Relaxed structures: Rb2Te5

In Rb2Te5, every Rb atom was replaced by Na, K or Cs. Each began in the structure of Rb2Te5, and the atoms and the lattice relaxed within its symmetry.

Rb2Te5 (C2/m), relaxed in HSE06 (VASP):
{"group": "C2/m", "cell": {"a": 11.737, "b": 9.345, "c": 5.781, "beta": 116.5}, "sites": [["Rb", "4i", 0.1805, 0.5, 0.3561], ["Te", "2a", 0, 0, 0], ["Te", "8j", 0.0904, 0.2325, 0.7558]]}

Rb2Te5 (C2/m), relaxed in PBEsol (VASP):
{"group": "C2/m", "cell": {"a": 11.389, "b": 9.122, "c": 5.795, "beta": 118.33}, "sites": [["Rb", "4i", 0.1825, 0.5, 0.3593], ["Te", "2a", 0, 0, 0], ["Te", "8j", 0.0973, 0.2397, 0.7712]]}

Rb2Te5 (C2/m), relaxed in MS1 (VASP):
{"group": "C2/m", "cell": {"a": 11.695, "b": 9.444, "c": 5.829, "beta": 117.79}, "sites": [["Rb", "4i", 0.1793, 0.5, 0.3588], ["Te", "2a", 0, 0, 0], ["Te", "8j", 0.0939, 0.2313, 0.7631]]}

Na2Te5 (C2/m), relaxed in PBEsol (VASP):
{"group": "C2/m", "cell": {"a": 9.957, "b": 8.527, "c": 5.858, "beta": 114.77}, "sites": [["Na", "4i", 0.1927, 0.5, 0.3594], ["Te", "2a", 0, 0, 0], ["Te", "8j", 0.1004, 0.2572, 0.7612]]}

K2Te5 (C2/m), relaxed in PBEsol (VASP):
{"group": "C2/m", "cell": {"a": 10.99, "b": 8.896, "c": 5.806, "beta": 117.53}, "sites": [["K", "4i", 0.1865, 0.5, 0.3574], ["Te", "2a", 0, 0, 0], ["Te", "8j", 0.098, 0.2471, 0.7699]]}

K2Te5 (C2/m), relaxed in MS1 (VASP):
{"group": "C2/m", "cell": {"a": 11.225, "b": 9.201, "c": 5.823, "beta": 117.3}, "sites": [["K", "4i", 0.182, 0.5, 0.3567], ["Te", "2a", 0, 0, 0], ["Te", "8j", 0.0966, 0.2385, 0.7647]]}

Cs2Te5 (C2/m), relaxed in PBEsol (VASP):
{"group": "C2/m", "cell": {"a": 11.86, "b": 9.429, "c": 5.768, "beta": 119.1}, "sites": [["Cs", "4i", 0.1759, 0.5, 0.3598], ["Te", "2a", 0, 0, 0], ["Te", "8j", 0.0964, 0.2296, 0.7716]]}

Cs2Te5 (C2/m), relaxed in MS1 (VASP):
{"group": "C2/m", "cell": {"a": 12.318, "b": 9.759, "c": 5.859, "beta": 117.58}, "sites": [["Cs", "4i", 0.1771, 0.5, 0.3624], ["Te", "2a", 0, 0, 0], ["Te", "8j", 0.088, 0.2224, 0.7575]]}

Cs2Te5 (C2/m), held on the lattice of Rb2Te5, relaxed in HSE06 (VASP):
{"group": "C2/m", "cell": {"a": 11.739, "b": 9.342, "c": 5.78, "beta": 116.51}, "sites": [["Cs", "4i", 0.1778, 0.5, 0.3594], ["Te", "2a", 0, 0, 0], ["Te", "8j", 0.09, 0.2302, 0.7561]]}

Cs2Te5 (C2/m), held on the lattice of Rb2Te5, relaxed in PBEsol (VASP):
{"group": "C2/m", "cell": {"a": 11.387, "b": 9.122, "c": 5.794, "beta": 118.32}, "sites": [["Cs", "4i", 0.1792, 0.5, 0.3623], ["Te", "2a", 0, 0, 0], ["Te", "8j", 0.0977, 0.2367, 0.772]]}

Cs2Te5 (C2/m), held on the lattice of Rb2Te5, relaxed in MS1 (VASP):
{"group": "C2/m", "cell": {"a": 11.689, "b": 9.447, "c": 5.831, "beta": 117.79}, "sites": [["Cs", "4i", 0.1753, 0.5, 0.3613], ["Te", "2a", 0, 0, 0], ["Te", "8j", 0.0938, 0.2282, 0.7634]]}
